Monoclinic GaAl5SbAs5 from first principles

GaAl5SbAs5 was derived from GaAl5Sb6 (Pm; itself made from AlSb by substitution) by replacing 83.3% of the Sb by As in an ordered pattern.

Method
The geometry is from PBEsol (VASP, 450 eV cutoff) under symmetry constraints. Single-point runs followed with the hybrid HSE06@PBE (GPAW). Values from the machine-learned potential SevenNet-l3i5 follow a separate relaxation.

Computing times, on virtual CPUs of a shared server
Method | k-points | One run
PBEsol (VASP) | 4×6×3 | not given
mBJ (VASP) | 4×6×3 | not given
HSE06@PBE (GPAW) | 2×4×2 | 2.7 min on 2 CPUs
SevenNet-l3i5 | n/a | under 1 s on 1 CPU
One run is the wall time to compute the 12-atom cell from scratch, at fixed geometry with those k-points, plus any analysis of its bands, orbitals and charges, which differs between methods.

Structure
The crystal is monoclinic (Pm). Its primitive cell in POSCAR format:
GaAl5SbAs5
1.0
7.05 0 0.0054
0 -4.076 0
-0.0076 0 -9.9682
Al Ga As Sb
5 1 5 1
Direct
0.3354 0 0.6708
0.6517 0 0.3374
0.4995 0.5 0.0003
0.8314 0.5 0.6623
0.1825 0.5 0.3436
0.9997 0 0.9862
0.3365 0 0.9173
0.6637 0 0.5839
0.8297 0.5 0.9097
0.1695 0.5 0.5908
0.5013 0.5 0.2493
0.9991 0 0.2483

Properties
Property | Method and value
Band gap (eV) | PBEsol gives 0.72, HSE06@PBE gives 1.47
Formation energy (eV/atom) | PBEsol gives −0.345, SevenNet-l3i5 gives −0.408
Volume per atom (Å³) | PBEsol gives 23.87, SevenNet-l3i5 gives 24.82
Bulk modulus (GPa) | SevenNet-l3i5 gives 61
Harmonic-mean electron mass (m_e) | PBEsol gives 0.104
Harmonic-mean hole mass (m_e) | PBEsol gives 0.22

In PBEsol the gap is direct; the valence edge is mainly Sb p and As p; the conduction edge is mainly As s and Ga s.

Stability
At 0 K, SevenNet-l3i5 finds no imaginary vibration in a supercell of 24 atoms. Its PBEsol energy of mixing from GaAl5Sb6 and GaAl5As6 in the Pm structure is +17 meV/atom.